Crystal record: Ga3Al2As3Sb2 (I-4m2)

The starting structure is that of GaAs (F-43m), with 2/5 of the As replaced by Sb and 2/5 of the Ga replaced by Al in one ordered arrangement.

How was it computed?
PBE: plane-wave DFT (VASP), gave the structure
SevenNet-0: machine-learned potential, relaxed for itself
SCAN: meta-GGA DFT (VASP), at the PBE geometry

Computing times, on virtual CPUs of a shared server
Method | k-points | Work | Runs | Total CPU time
PBE (VASP) | 6×1×1 or 6×6×6 | 4 cells of 10 to 40 atoms, relaxed, some with phonons and elastic constants | 47 | 12 h
SCAN (VASP) | 6×1×1 or 6×6×6 | 4 cells of 10 to 40 atoms, fixed geometry | 4 | 7.2 h
SevenNet-0 | n/a | 4 cells of 10 to 40 atoms, relaxed, some with phonons and elastic constants | 95 | 1.7 min
This crystal was computed as one of a series. A total includes any relaxation, mostly from another method's geometry, and further runs for band edges, spin states, other properties or references, whose cells and meshes can differ.

Where are the atoms?
data_Ga3Al2As3Sb2
_symmetry_space_group_name_H-M 'I-4m2'
_symmetry_Int_Tables_number 119
_cell_length_a 4.204
_cell_length_b 4.204
_cell_length_c 29.618
_cell_angle_alpha 90
_cell_angle_beta 90
_cell_angle_gamma 90
loop_
_atom_site_label
_atom_site_fract_x
_atom_site_fract_y
_atom_site_fract_z
Al1 0 0 0.2031
Ga1 0 0 0.4057
Ga2 0 0 0
As1 0.5 0 0.0471
As2 0.5 0 0.25
Sb1 0 0.5 0.1485

What does the calculation predict?
Band gap (eV): PBE gives 0.18, SCAN gives 0.36
Formation energy (eV/atom): PBE gives −0.269, SevenNet-0 gives −0.287
Volume per atom (Å³): PBE gives 26.18, SevenNet-0 gives 26.07
Bulk modulus (GPa): PBE gives 55, SevenNet-0 gives 50

The PBE gap is so narrow that the bands may be crossed or inverted.

What is known of its stability?
At 0 K, PBE finds no imaginary vibration at the zone centre.